Computed properties of Y2NiGe (Amm2)

Y2NiGe was built from Y2PdGe (Amm2) by replacing Pd by Ni.

The DFT code relaxed the cell in r2SCAN, with the DFT code's soft PAW datasets, plane waves to 500 eV, Gaussian smearing of 0.1 eV. A copy was also relaxed with the hybrid HSE06, PBEsol and the machine-learned potential PET-OMat-S.

Computing times, on virtual CPUs of a shared Intel Xeon server
Method | k-points | One run
r2SCAN | 8×10×10 | 2.7 min on 1 CPU
PBEsol | 8×10×10 | 1.7 min on 1 CPU
r2SCAN (second run) | 8×10×10 | 86 s on 1 CPU
HSE06 | 7×8×8 | 2.4 min on 4 CPUs
PET-OMat-S | n/a | under 1 s on 1 CPU
PBEsol+DMFT (w2dynamics) | 10×8×10 | not given
One run is the wall time to compute the 4-atom cell from scratch, at fixed geometry with those k-points, plus any analysis of its bands, orbitals and charges, which differs between methods. DMFT's k-points and times are for primitive cells, which can have fewer atoms, and one run covers its bands and all the iterations of its loop.

The properties listed below are for a state with no moment on Ni. The Fermi velocity is from interpolated bands, which at times puts it 10 to 20% too low. HSE06 tends to make a metal's bands too wide and its moments too large, so a GGA is often nearer to measurement. The density of states is a broadened average over interpolated bands, and can be 20% or more from the value at the Fermi level itself.

Property | r2SCAN | HSE06 | PBEsol | PET-OMat-S
Formation energy (eV/atom) | −0.724 | −0.753 | −0.702 | −0.691
Volume per atom (Å³) | 21.68 | 21.72 | 20.95 | 21.72
Bulk modulus (GPa) | n/a | n/a | 84 | 77
Density of states at E_F (states/eV per atom) | 0.63 | 0.40 | 0.70 | n/a
Shear modulus (GPa) | n/a | n/a | 40 | 36
Debye temperature from elasticity (K) | n/a | n/a | 307 | 295
Highest phonon at Γ (cm⁻¹) | 205 | 209 | 212 | 203
Mean Fermi velocity (10⁵ m/s) | 2.9 | 3.8 | 2.6 | n/a

It has no band gap in r2SCAN, and the states at the Fermi level are mainly Y d and Ge p. It has none in HSE06 either. Dynamical mean-field theory (PBEsol+DMFT in w2dynamics; U = 8.5 eV and J = 0.93 eV on Ni d) describes the paramagnet at 600 K. Such results depend on U and J. The paramagnet is a Fermi liquid. It has a mass enhancement of 1.1 and no large unscreened d moment.

At 0 K, r2SCAN finds no imaginary vibration at the zone centre.

The crystal is orthorhombic (Amm2). Its primitive cell in fractional coordinates:
a, b, c = 4.108, 5.706, 5.706 Å; α, β, γ = 40.41°, 90°, 90°
Ge 0.5 0.4322 0.4322
Y 0 0.9999 0.9999
Y 0.5 0.7222 0.7222
Ni 0 0.2881 0.2881